La3Mn3Al2C2 (P-4m2)

The starting structure is that of Mn3AlC (Pm-3m), with half of the Mn replaced by La in one ordered arrangement.

How was it computed?
We optimised the atoms and lattice with plane-wave PBEsol in Quantum ESPRESSO, keeping the symmetry. We then ran r2SCAN (VASP) on the result. For comparison we relaxed it with the machine-learned potential MACE-MPA-0.

Computing times, on virtual CPUs of a shared Intel Xeon server
Method | k-points | One run
PBEsol (Quantum ESPRESSO) | 8×8×4 | 5.8 min on 8 CPUs
r2SCAN (VASP) | 8×8×4 | not given
MACE-MPA-0 | n/a | under 1 s on 1 CPU
One run is the wall time to compute the 10-atom cell from scratch, at fixed geometry with those k-points, plus any analysis of its bands, orbitals and charges, which differs between methods.

A machine-learned potential finds that this structure, once disturbed, distorts and gains at least 242 meV per atom. The formation energy's elemental references include diamond-cubic C and antiferromagnetic fcc Mn. The density of states is a broadened average over interpolated bands, and can be 20% or more from the value at the Fermi level itself. The spins were started parallel, and another order may lie lower.

What does the calculation predict?
Property | Method and value
Formation energy (eV/atom) | PBEsol gives 0.209, MACE-MPA-0 gives 0.081
Spin moment per atom (μB) | PBEsol gives 0.70, r2SCAN gives 1.00
Volume per atom (Å³) | PBEsol gives 19.14, MACE-MPA-0 gives 19.37
Density of states at E_F (states/eV per atom) | PBEsol gives 0.81, r2SCAN gives 0.62

It has no band gap in PBEsol. Local-orbital PBEsol in the program CP2K has no result, as it didn't converge within the allowed steps.

What is known of its stability?
At 0 K, MACE-MPA-0 finds it unstable, with imaginary vibration at the zone centre (down to 147i cm⁻¹). In PBEsol it is unstable against its elements.

Where are the atoms?
The crystal is tetragonal (P-4m2). Its primitive cell in POSCAR format:
La3Mn3Al2C2
1.0
4.5036 0 0
0 4.5036 0
0 0 9.4368
C Al Mn La
2 2 3 3
Direct
0.5 0.5 0.1915
0.5 0.5 0.8085
0 0 0
0 0 0.5
0.5 0.5 0
0.5 0 0.1579
0 0.5 0.8421
0 0.5 0.2435
0.5 0.5 0.5
0.5 0 0.7565